PtAuAl (Cmmm)

PtAuAl was built from Au2Al (I4/mmm) by making a 1 + 1 superlattice of Au and Pt (110) planes.

How was it computed?
Structure relaxed by r2SCAN in our DFT code. Also run on that structure: RPA@r2SCAN (VASP). Relaxed separately: the hybrid HSE06 (our DFT code) and PBEsol (our DFT code).

Computing times, on virtual CPUs of a shared AMD EPYC server
Method | k-points | One run
r2SCAN (our DFT code) | 9×8×9 | 53 s on 1 CPU
r2SCAN (VASP) | 9×8×9 | not given
PBEsol (our DFT code) | 9×8×9 | 32 s on 1 CPU
r2SCAN+SOC (our DFT code) | 9×8×9 | 77 s on 2 CPUs
HSE06 (our DFT code) | 9×8×9 | 42 s on 8 CPUs
RPA@r2SCAN (VASP) | n/a | not given
One run is the wall time to compute the 6-atom cell from scratch, at fixed geometry with those k-points, plus any analysis of its bands, orbitals and charges, which differs between methods. The RPA's time for a cell covers about twenty starts of its program, on the primitive cell and several k-meshes, which count as one run.

The cell's proportions changed by 27% as it relaxed. The RPA's numerical error is about 5 meV per atom in a crystal with a clear gap and 15 in one without, or at times three times that, so it doesn't resolve smaller differences. HSE06 tends to make a metal's bands too wide and its moments too large, so a GGA is often nearer to measurement. The density of states is a broadened average over interpolated bands, and can be 20% or more from the value at the Fermi level itself.

Where are the atoms?
The crystal is orthorhombic (Cmmm). Its primitive cell in POSCAR format:
PtAuAl
1.0
-4.2084 0 0
0 0 -4.1857
2.1042 -5.3035 0
Al Pt Au
2 2 2
Direct
0 0 0
0.5 0.5 0
0.6382 0 0.2764
0.3618 0 0.7236
0.1586 0.5 0.3172
0.8414 0.5 0.6828

What does the calculation predict?
Property | r2SCAN | HSE06 | PBEsol | RPA@r2SCAN
Formation energy (eV/atom) | −0.592 | −0.665 | −0.573 | −0.579
Volume per atom (Å³) | 15.57 | 15.49 | 15.30 | n/a
Bulk modulus (GPa) | 162 | 169 | 178 | n/a
Density of states within 0.4 eV of E_F (states/eV per atom) | 0.30 | 0.24 | 0.31 | n/a
Shear modulus (GPa) | 25 | 39 | n/a | n/a
Debye temperature from elasticity (K) | 177 | 218 | n/a | n/a

It has no band gap in r2SCAN. It has none in HSE06 either. The force field EAM has no result, as it relaxes the crystal to another structure.

What is known of its stability?
At 0 K, PBEsol finds no imaginary vibration at the zone centre.